Crystal record: Ba2LuAsO6 (Fm-3m)

This crystal was derived from Ba2LuSbO6 (Fm-3m) by replacing Sb by As.

We optimised the atoms and lattice with plane-wave r2SCAN in VASP, keeping the symmetry. We then ran the hybrid HSE06 (VASP) on the result.

Computing times, on virtual CPUs of a shared AMD EPYC server
Method | k-points | One run
r2SCAN (VASP) | 6×6×6 | 4.5 min on 1 CPU
r2SCAN-L (VASP) | 6×6×6 | 3 min on 1 CPU
HSE06 (VASP) | 3×3×3 | 4.6 min on 8 CPUs
DD-r2SCANH (VASP) | 3×3×3 | 3.8 min on 8 CPUs
HSE06+BSE (VASP) | 5×5×5 | 14 min on 16 CPUs
One run is the wall time to compute the 10-atom cell from scratch, at fixed geometry with those k-points, plus any analysis of its bands, orbitals and charges, which differs between methods. One run of DD-r2SCANH (VASP) leaves out the run for its permittivity. The time of a method with +BSE in its name includes its semilocal bands and screening, but not the run whose gap it borrows.

For the thermal conductivity, force constants were fitted to randomly displaced supercells, with k-meshes of their own, for the phonons' Boltzmann equation with three-phonon, four-phonon and isotope scattering. The crystal is perfect, ordered and at its 0 K volume, and conduction and scattering by electrons are left out. With r2SCAN or PBEsol, half of about 90 measured crystals came within a fifth and nine in ten within a factor of 2, not counting the softest and most anharmonic, for which no value is given. Where no program gave Born charges under r2SCAN, PBEsol's were used, which in eleven tests changed a value by up to 4%. A learned potential lacks long-range dipole forces, and is typically 10 to 25% from DFT.

The crystal is cubic (Fm-3m). Its primitive cell in JSON:
{"lattice_angstrom": [[0.0, 4.0709, 4.0709], [4.0709, 0.0, 4.0709], [4.0709, 4.0709, 0.0]], "species": ["O", "O", "O", "O", "O", "O", "As", "Ba", "Ba", "Lu"], "fractional": [[0.7291, 0.2709, 0.2709], [0.2709, 0.7291, 0.7291], [0.2709, 0.7291, 0.2709], [0.7291, 0.2709, 0.7291], [0.2709, 0.2709, 0.7291], [0.7291, 0.7291, 0.2709], [0.5, 0.5, 0.5], [0.25, 0.25, 0.25], [0.75, 0.75, 0.75], [0.0, 0.0, 0.0]]}

At 0 K, r2SCAN finds no imaginary vibration at the zone centre.

Property | r2SCAN | HSE06
Band gap (eV) | 3.80 | 4.95
Formation energy (eV/atom) | −2.883 | n/a
Volume per atom (Å³) | 13.49 | n/a
Mean lattice thermal conductivity at 300 K (W/(m K)) | 8.75 | n/a

In r2SCAN the gap is direct; the valence edge is mainly O p; the conduction edge is mainly As s and O p. The machine-learned potential PET-OMat-S disagrees on the mean lattice thermal conductivity at 300 K, giving 6.38 W/(m K). Excitons were added by the Bethe-Salpeter equation (HSE06+BSE, in VASP), on PBEsol bands moved rigidly to the gap of HSE06. The equation's k-mesh and limited bands can put its refractive index 5% off, or 10% near the absorption edge. HSE06's gap is often 1 to 3 eV too narrow in a wide-gap crystal, and about 1 eV in a thin film, which puts the excitons too low by as much, and an index up to 15% too high. In HSE06+BSE, the mean refractive index at 589 nm is 2.13.